NaLiGeTeO6 (R3)

This crystal was derived from Na2GeTeO6 (R3) by replacing 50% of the Na by Li in an ordered pattern.

Structure relaxed by PBEsol in the program VASP. Also run on that structure: the hybrid B3LYP (VASP). Relaxed separately: the machine-learned potential MACE-MPA-0.

Computing times, on virtual CPUs of a shared Intel Xeon server
Method | k-points | One run
PBEsol (VASP) | 6×6×6 | not given
rSCAN (GPAW) | 6×6×6 | 5.8 min on 4 CPUs
B3LYP (VASP) | 4×4×4 | not given
MACE-MPA-0 | n/a | under 1 s on 1 CPU
One run is the wall time to compute the 10-atom cell from scratch, at fixed geometry with those k-points, plus any analysis of its bands, orbitals and charges, which differs between methods.

Spin-orbit coupling is left out of the properties listed below, though the crystal holds Te.

Property | Method and value
Band gap (eV) | PBEsol gives 3.10, B3LYP gives 5.05
Formation energy (eV/atom) | PBEsol gives −1.668, MACE-MPA-0 gives −1.723
Volume per atom (Å³) | PBEsol gives 11.84, MACE-MPA-0 gives 12.49
Mean static permittivity | PBEsol gives 8.8
Bulk modulus (GPa) | PBEsol gives 51, MACE-MPA-0 gives 51
Harmonic-mean electron mass (m_e) | PBEsol gives 0.479

In PBEsol the gap is indirect; the valence edge is mainly O p; the conduction edge is mainly O p, Te s and O s.

At 0 K, PBEsol finds no imaginary vibration at the zone centre. Its PBEsol energy of mixing from Na2GeTeO6 and Li2GeTeO6 in the R3 structure is +10 meV/atom.

data_NaLiGeTeO6
_symmetry_space_group_name_H-M 'R3'
_symmetry_Int_Tables_number 146
_cell_length_a 5.088
_cell_length_b 5.088
_cell_length_c 15.839
_cell_angle_alpha 90
_cell_angle_beta 90
_cell_angle_gamma 120
loop_
_atom_site_label
_atom_site_fract_x
_atom_site_fract_y
_atom_site_fract_z
O1 0.0435 0.3217 0.2685
O2 0.6321 0.0031 0.0722
Li1 0 0 0.1105
Na1 0 0 0.8619
Ge1 0 0 0.3398
Te1 0 0 0.6658

Na has 6 O at 2.27 to 2.52 Å; Li has 3 O at 1.98 Å; Ge has 6 O at 1.91 to 1.93 Å.